HfW3Se8 (P1)

This crystal was derived from HfO2 (P21/c) by replacing 75% of the Hf by Zr in an ordered pattern, then replacing O by Se, then replacing Zr by W.

VASP relaxed the cell in PBEsol, with PBE PAW potentials (Se, Hf_pv, W_sv), a 500 eV cutoff, Gaussian smearing of 0.1 eV. A copy was also relaxed with the machine-learned potential MACE-MPA-0.

Computing times, on virtual CPUs of a shared server
Method | k-points | One run
PBEsol (VASP) | 5×5×5 | 2.9 min on 6 CPUs
SCAN (VASP) | 5×5×5 | 5.6 min on 4 CPUs
HSE06 (VASP) | 3×3×3 | 7.9 min on 8 CPUs
MACE-MPA-0 | n/a | under 1 s on 1 CPU
One run is the wall time to compute the 12-atom cell from scratch, at fixed geometry with those k-points, plus any analysis of its bands, orbitals and charges, which differs between methods.

The density of states is a broadened average over interpolated bands, and can be 20% or more from the value at the Fermi level itself.

The crystal is triclinic (P1). Its primitive cell in POSCAR format:
HfW3Se8
1.0
5.9481 0.0333 0.2489
0.0365 6.6738 -0.0861
-0.7562 -0.0888 5.825
Se W Hf
8 3 1
Direct
0.4427 0.7053 0.0051
0.5884 0.1945 0.4901
0.568 0.2927 0.9869
0.4239 0.8005 0.5268
0.0694 0.41 0.269
0.8868 0.8798 0.2336
0.9222 0.6073 0.7265
0.1029 0.1083 0.7505
0.3236 0.4588 0.6353
0.739 0.9495 0.8392
0.6707 0.5359 0.368
0.2624 0.0575 0.169

Property | PBEsol | MACE-MPA-0
Formation energy (eV/atom) | −0.304 | −0.299
Volume per atom (Å³) | 19.37 | 20.35
Bulk modulus (GPa) | n/a | 75
Density of states within 0.4 eV of E_F (states/eV per atom) | 0.52 | n/a

It has no band gap in PBEsol, and the states at the Fermi level are mainly W d. The tight-binding model GFN1-xTB disagrees on the bulk modulus, giving 42 GPa.

At 0 K, MACE-MPA-0 finds no imaginary vibration at the zone centre.